Crystal record: CdSr3F8 (C2/m)

This crystal was modelled from BaSr3F8 (C2/m; itself made from SrF2 by substitution) by replacing Ba by Cd.

PBEsol: plane-wave DFT (VASP), gave the structure
HSE06@PBE: hybrid DFT (GPAW), at the PBEsol geometry
PET-MAD-S 1.6: machine-learned potential, relaxed for itself

Computing times, on virtual CPUs of a shared server
Method | k-points | One run
PBEsol (VASP) | 6×6×4 | not given
HSE06@PBE (GPAW) | 4×4×2 | 9.5 min on 4 CPUs
PET-MAD-S 1.6 | n/a | under 1 s on 1 CPU
One run is the wall time to compute the 12-atom cell from scratch, at fixed geometry with those k-points, plus any analysis of its bands, orbitals and charges, which differs between methods.

The crystal is monoclinic, C2/m (No. 12), with a = 13.287 Å, b = 4.020 Å, c = 6.947 Å, β = 99.9°. Its sites are F 4i (0.3124, 0, 0.437), 4i (0.5591, 0, 0.176), 4i (0.1808, 0, 0.061), 4i (0.0589, 0, 0.698); Sr 2d (0, 1/2, 1/2), 4i (0.7484, 0, 0.246); Cd 2a (0, 0, 0). Sr has 8 F at 2.46 to 2.52 Å; Cd has 8 F at 2.36 to 2.41 Å.

Band gap (eV): PBEsol gives 4.94, HSE06@PBE gives 7.13
Formation energy (eV/atom): PBEsol gives −3.502, PET-MAD-S 1.6 gives −3.821
Volume per atom (Å³): PBEsol gives 15.23, PET-MAD-S 1.6 gives 15.34
Bulk modulus (GPa): PET-MAD-S 1.6 gives 81
Harmonic-mean electron mass (m_e): PBEsol gives 0.636

In PBEsol the gap is nearly direct; the valence edge is mainly F p.

At 0 K, PET-MAD-S 1.6 finds no imaginary vibration at the zone centre.